Relaxed structures: Lu4NiGa12

In Lu4NiGa12, one Lu atom in 8 was replaced by Zr or Hf. All runs used one cell of 34 atoms, in which the atoms and the lattice relaxed.

Lu4NiGa12 (Im-3m), relaxed in r2SCAN:
{"group": "Im-3m", "cell": {"a": 8.39}, "sites": [["Ga", "12d", 0, 0.25, 0.5], ["Ga", "12e", 0, 0, 0.2868], ["Lu", "8c", 0.25, 0.25, 0.25], ["Ni", "2a", 0, 0, 0]]}

Lu4NiGa12 (Im-3m), relaxed in PBEsol:
{"group": "Im-3m", "cell": {"a": 8.339}, "sites": [["Ga", "12d", 0, 0.25, 0.5], ["Ga", "12e", 0, 0, 0.2864], ["Lu", "8c", 0.25, 0.25, 0.25], ["Ni", "2a", 0, 0, 0]]}

Lu4NiGa12 (Im-3m), relaxed in HSE06:
{"group": "Im-3m", "cell": {"a": 8.45}, "sites": [["Ga", "12d", 0, 0.25, 0.5], ["Ga", "12e", 0, 0, 0.286], ["Lu", "8c", 0.25, 0.25, 0.25], ["Ni", "2a", 0, 0, 0]]}

Zr substituting for Lu in Lu4NiGa12 (Im-3m), 1 in 8, relaxed in r2SCAN:
{"group": "R-3m", "cell": {"a": 11.835, "c": 14.514}, "sites": [["Ga", "18f", 0, 0.2503, 0], ["Ga", "18g", 0, 0.2484, 0.5], ["Ga", "18h", 0.0948, 0.1895, 0.6542], ["Ga", "18h", 0.0962, 0.1923, 0.1541], ["Lu", "3a", 0, 0, 0], ["Lu", "9d", 0, 0.5, 0.5], ["Lu", "9e", 0, 0.5, 0], ["Ni", "6c", 0, 0, 0.2488], ["Zr", "3b", 0, 0, 0.5]]}

Zr substituting for Lu in Lu4NiGa12 (Im-3m), 1 in 8, relaxed in PBEsol:
{"group": "R-3m", "cell": {"a": 11.763, "c": 14.433}, "sites": [["Ga", "18f", 0, 0.2502, 0], ["Ga", "18g", 0, 0.2485, 0.5], ["Ga", "18h", 0.0946, 0.1892, 0.6543], ["Ga", "18h", 0.0959, 0.1918, 0.1543], ["Lu", "3a", 0, 0, 0], ["Lu", "9d", 0, 0.5, 0.5], ["Lu", "9e", 0, 0.5, 0], ["Ni", "6c", 0, 0, 0.2489], ["Zr", "3b", 0, 0, 0.5]]}

Zr substituting for Lu in Lu4NiGa12 (Im-3m), 1 in 8, relaxed in HSE06:
{"group": "R-3m", "cell": {"a": 11.911, "c": 14.607}, "sites": [["Ga", "18f", 0, 0.2503, 0], ["Ga", "18g", 0, 0.248, 0.5], ["Ga", "18h", 0.0944, 0.1887, 0.6542], ["Ga", "18h", 0.0959, 0.1919, 0.1545], ["Lu", "3a", 0, 0, 0], ["Lu", "9d", 0, 0.5, 0.5], ["Lu", "9e", 0, 0.5, 0], ["Ni", "6c", 0, 0, 0.2491], ["Zr", "3b", 0, 0, 0.5]]}

Hf substituting for Lu in Lu4NiGa12 (Im-3m), 1 in 8, relaxed in r2SCAN:
{"group": "R-3m", "cell": {"a": 11.821, "c": 14.52}, "sites": [["Ga", "18f", 0, 0.2506, 0], ["Ga", "18g", 0, 0.2477, 0.5], ["Ga", "18h", 0.0943, 0.1886, 0.6539], ["Ga", "18h", 0.0964, 0.1928, 0.154], ["Hf", "3b", 0, 0, 0.5], ["Lu", "3a", 0, 0, 0], ["Lu", "9d", 0, 0.5, 0.5], ["Lu", "9e", 0, 0.5, 0], ["Ni", "6c", 0, 0, 0.2481]]}

Hf substituting for Lu in Lu4NiGa12 (Im-3m), 1 in 8, relaxed in PBEsol:
{"group": "R-3m", "cell": {"a": 11.751, "c": 14.435}, "sites": [["Ga", "18f", 0, 0.2506, 0], ["Ga", "18g", 0, 0.2479, 0.5], ["Ga", "18h", 0.0942, 0.1884, 0.6541], ["Ga", "18h", 0.0962, 0.1924, 0.1542], ["Hf", "3b", 0, 0, 0.5], ["Lu", "3a", 0, 0, 0], ["Lu", "9d", 0, 0.5, 0.5], ["Lu", "9e", 0, 0.5, 0], ["Ni", "6c", 0, 0, 0.2481]]}

Hf substituting for Lu in Lu4NiGa12 (Im-3m), 1 in 8, relaxed in HSE06:
{"group": "R-3m", "cell": {"a": 11.9, "c": 14.62}, "sites": [["Ga", "18f", 0, 0.2506, 0], ["Ga", "18g", 0, 0.2474, 0.5], ["Ga", "18h", 0.0939, 0.1878, 0.6541], ["Ga", "18h", 0.0962, 0.1925, 0.1542], ["Hf", "3b", 0, 0, 0.5], ["Lu", "3a", 0, 0, 0], ["Lu", "9d", 0, 0.5, 0.5], ["Lu", "9e", 0, 0.5, 0], ["Ni", "6c", 0, 0, 0.2479]]}
